Crystal record: IrPt3Si4 (I4mm)

This crystal was built from NiSi (Pmmn) by replacing 75% of the Ni by Pt in an ordered pattern, then replacing Ni by Ir.

PBE: plane-wave DFT (VASP), gave the structure
MACE-MPA-0: machine-learned potential, relaxed for itself

Computing times, on virtual CPUs of a shared server
Method | k-points | One run
PBE (VASP) | 10×10×10 | 2.6 min on 1 CPU
revTPSS (VASP) | 10×10×10 | 9.7 min on 2 CPUs
MACE-MPA-0 | n/a | under 1 s on 1 CPU
One run is the wall time to compute the 8-atom cell from scratch, at fixed geometry with those k-points, plus any analysis of its bands, orbitals and charges, which differs between methods.

The density of states is a broadened average over interpolated bands, and can be 20% or more from the value at the Fermi level itself.

{"space_group": "I4mm (No. 107)", "abc_angstrom": [4.814, 4.814, 10.056], "angles": [90, 90, 90], "sites": [["Si", "2a", 0, 0, 0.9214], ["Si", "2a", 0, 0, 0.4141], ["Si", "4b", 0, 0.5, 0.0827], ["Pt", "2a", 0, 0, 0.6598], ["Ir", "2a", 0, 0, 0.1586], ["Pt", "4b", 0, 0.5, 0.3403]]}

Property | Method and value
Formation energy (eV/atom) | PBE gives −0.617, MACE-MPA-0 gives −0.584
Volume per atom (Å³) | PBE gives 14.56, MACE-MPA-0 gives 14.34
Bulk modulus (GPa) | MACE-MPA-0 gives 196
Density of states at E_F (states/eV per atom) | PBE gives 0.16

It has no band gap in PBE, and the states at the Fermi level are mainly Pt d, Ir d and Si p.

At 0 K, MACE-MPA-0 finds it unstable, with imaginary vibration in a supercell of 64 atoms (down to 35i cm⁻¹).